Monoclinic Ba2ZnHgO4 from first principles

This crystal was derived from BaZnO2 (R-3m) by making a 1 + 1 superlattice of Zn and Hg (10-10) planes (on the ordered crystal's own axes).

Method
The geometry is from r2SCAN (VASP, 520 eV cutoff) under symmetry constraints. Single-point runs followed with the hybrid HSE06 (Quantum ESPRESSO). Values from PBEsol (VASP) follow a separate relaxation.

Computing times, on virtual CPUs of a shared AMD EPYC server
Method | k-points | One run
r2SCAN (VASP) | 6×4×4 | not given
PBEsol (VASP) | 6×4×4 | not given
mBEEF (VASP) | 6×4×4 | not given
rSCAN (GPAW) | 6×4×4 | 6 min on 8 CPUs
HSE06 (Quantum ESPRESSO) | 3×2×2 | not given
RS-DDH (VASP) | 3×2×2 | not given
One run is the wall time to compute the 8-atom cell from scratch, at fixed geometry with those k-points, plus any analysis of its bands, orbitals and charges, which differs between methods. One run of RS-DDH (VASP) leaves out the run for its permittivity.

Spin-orbit coupling is left out of the properties listed below, though the crystal holds Hg. Optical values are for the mean permittivity over polarisations, from direct transitions, broadened by 0.1 eV or more, and lack excitons, local fields and phonons. They have a k-mesh of their own (10×6×6), which can leave them a few per cent off. For HSE06 they come from the transitions of r2SCAN, all moved by the difference between the direct gaps, which can jump by a few tenths of an eV where that gap changes its k-point or its bands. The onset of absorption is not the band gap. In tests on known crystals, it was typically 23% too low in PBEsol and 8% too low in r2SCAN, but 9% too high with the hybrid HSE06. In tests on transparent crystals, the index at 589 nm was typically 11% too high in PBEsol and 6% too high in r2SCAN, and 3 or 4% off with the hybrid HSE06.

Structure
The crystal is monoclinic (P2/m). Its primitive cell in POSCAR format:
Ba2ZnHgO4
1.0
4.1199 0 0
0 6.2939 -2.3711
0 0.0095 7.1391
O Hg Zn Ba
4 1 1 2
Direct
0 0.8131 0.6062
0.5 0.7801 0.0923
0 0.1869 0.3938
0.5 0.2199 0.9077
0 0.5 0.5
0.5 0.5 0
0 0 0
0.5 0 0.5

Properties
Property | r2SCAN | HSE06 | PBEsol
Band gap (eV) | 2.79 | 3.81 | 2.38
Formation energy (eV/atom) | −1.951 | n/a | −1.831
Volume per atom (Å³) | 23.15 | n/a | 22.59
Onset of strong absorption (10 per μm), in eV | 3.61 | 4.52 | 3.24
Reflectance at 589 nm (%) | 10.6 | 9.0 | 12.6
Refractive index at 589 nm | 1.97 | 1.85 | 2.10

In r2SCAN the gap is indirect; the valence edge is mainly O p. The hybrid RS-DDH in the program VASP disagrees on the band gap, giving 4.88 eV. Local-orbital PBEsol+D3(BJ) in the program SIESTA has no result, as its relaxation didn't settle in 14 steps.

Stability
At 0 K, the machine-learned potential SevenNet-l3i5 finds no imaginary vibration in a supercell of 32 atoms.